Relaxed structures: IrSbP

Biaxial strain was applied to IrSbP in the (001) plane. Positive strain is tensile. Indices refer to the conventional cell of the ordered crystal (P21/c). The atoms and the rest of the lattice relaxed, so that the only stress is the imposed one.

IrSbP (P21/c), relaxed in HSE06 (VASP):
{"group": "P2_1/c", "cell": {"a": 6.201, "b": 6.162, "c": 6.23, "beta": 112.57}, "sites": [["Ir", "4e", 0.2066, 0.5161, 0.7015], ["P", "4e", 0.1495, 0.6357, 0.3243], ["Sb", "4e", 0.3428, 0.1233, 0.6364]]}

IrSbP (P21/c), relaxed in PBEsol (VASP):
{"group": "P2_1/c", "cell": {"a": 6.215, "b": 6.168, "c": 6.24, "beta": 112.67}, "sites": [["Ir", "4e", 0.2058, 0.517, 0.7013], ["P", "4e", 0.1492, 0.6373, 0.3249], ["Sb", "4e", 0.3434, 0.1243, 0.6368]]}

IrSbP (P21/c), -0.8% biaxial strain in the (001) plane, relaxed in HSE06 (VASP):
{"group": "P2_1/c", "cell": {"a": 6.152, "b": 6.113, "c": 6.244, "beta": 112.29}, "sites": [["Ir", "4e", 0.2072, 0.5162, 0.7003], ["P", "4e", 0.1505, 0.6353, 0.3245], ["Sb", "4e", 0.3416, 0.1233, 0.6336]]}

IrSbP (P21/c), -0.8% biaxial strain in the (001) plane, relaxed in PBEsol (VASP):
{"group": "P2_1/c", "cell": {"a": 6.166, "b": 6.119, "c": 6.256, "beta": 112.37}, "sites": [["Ir", "4e", 0.2064, 0.5171, 0.7001], ["P", "4e", 0.1503, 0.6368, 0.3251], ["Sb", "4e", 0.3421, 0.1244, 0.6338]]}

IrSbP (P21/c), -0.8% biaxial strain in the (001) plane, relaxed in r2SCAN (VASP):
{"group": "P2_1/c", "cell": {"a": 6.195, "b": 6.145, "c": 6.28, "beta": 112.14}, "sites": [["Ir", "4e", 0.2068, 0.5166, 0.701], ["P", "4e", 0.15, 0.6356, 0.3256], ["Sb", "4e", 0.3423, 0.1233, 0.6345]]}

IrSbP (P21/c), +0.8% biaxial strain in the (001) plane, relaxed in HSE06 (VASP):
{"group": "P2_1/c", "cell": {"a": 6.251, "b": 6.211, "c": 6.217, "beta": 112.84}, "sites": [["Ir", "4e", 0.2061, 0.5161, 0.7025], ["P", "4e", 0.1485, 0.636, 0.3242], ["Sb", "4e", 0.3438, 0.1232, 0.639]]}

IrSbP (P21/c), +0.8% biaxial strain in the (001) plane, relaxed in PBEsol (VASP):
{"group": "P2_1/c", "cell": {"a": 6.265, "b": 6.218, "c": 6.226, "beta": 112.95}, "sites": [["Ir", "4e", 0.2051, 0.517, 0.7024], ["P", "4e", 0.1481, 0.6378, 0.3248], ["Sb", "4e", 0.3445, 0.1243, 0.6396]]}

IrSbP (P21/c), +0.8% biaxial strain in the (001) plane, relaxed in r2SCAN (VASP):
{"group": "P2_1/c", "cell": {"a": 6.295, "b": 6.244, "c": 6.254, "beta": 112.69}, "sites": [["Ir", "4e", 0.2056, 0.5166, 0.703], ["P", "4e", 0.1479, 0.6364, 0.3252], ["Sb", "4e", 0.3444, 0.1231, 0.6395]]}

IrSbP (P21/c), +1.6% biaxial strain in the (001) plane, relaxed in HSE06 (VASP):
{"group": "P2_1/c", "cell": {"a": 6.301, "b": 6.26, "c": 6.206, "beta": 113.11}, "sites": [["Ir", "4e", 0.2055, 0.5161, 0.7035], ["P", "4e", 0.1475, 0.6363, 0.3241], ["Sb", "4e", 0.3448, 0.1231, 0.6414]]}

IrSbP (P21/c), +1.6% biaxial strain in the (001) plane, relaxed in PBEsol (VASP):
{"group": "P2_1/c", "cell": {"a": 6.315, "b": 6.267, "c": 6.213, "beta": 113.23}, "sites": [["Ir", "4e", 0.2045, 0.5171, 0.7034], ["P", "4e", 0.1471, 0.6382, 0.3247], ["Sb", "4e", 0.3457, 0.1241, 0.6422]]}

IrSbP (P21/c), +1.6% biaxial strain in the (001) plane, relaxed in r2SCAN (VASP):
{"group": "P2_1/c", "cell": {"a": 6.345, "b": 6.293, "c": 6.242, "beta": 112.95}, "sites": [["Ir", "4e", 0.205, 0.5167, 0.7039], ["P", "4e", 0.147, 0.6366, 0.3252], ["Sb", "4e", 0.3454, 0.1229, 0.6418]]}

IrSbP (P21/c), +1.6% biaxial strain in the (001) plane, other dimensions held, relaxed in HSE06 (VASP):
{"group": "P2_1/c", "cell": {"a": 6.301, "b": 6.26, "c": 6.245, "beta": 112.88}, "sites": [["Ir", "4e", 0.2056, 0.5162, 0.7029], ["P", "4e", 0.1477, 0.6359, 0.3246], ["Sb", "4e", 0.3441, 0.1229, 0.6397]]}

IrSbP (P21/c), +1.6% biaxial strain in the (001) plane, other dimensions held, relaxed in PBEsol (VASP):
{"group": "P2_1/c", "cell": {"a": 6.315, "b": 6.267, "c": 6.255, "beta": 112.99}, "sites": [["Ir", "4e", 0.2046, 0.5171, 0.7027], ["P", "4e", 0.1473, 0.6379, 0.3253], ["Sb", "4e", 0.3449, 0.1239, 0.6403]]}

IrSbP (P21/c), +1.6% biaxial strain in the (001) plane, other dimensions held, relaxed in r2SCAN (VASP):
{"group": "P2_1/c", "cell": {"a": 6.345, "b": 6.293, "c": 6.281, "beta": 112.74}, "sites": [["Ir", "4e", 0.2051, 0.5167, 0.7034], ["P", "4e", 0.1471, 0.6363, 0.3257], ["Sb", "4e", 0.3448, 0.1228, 0.6402]]}
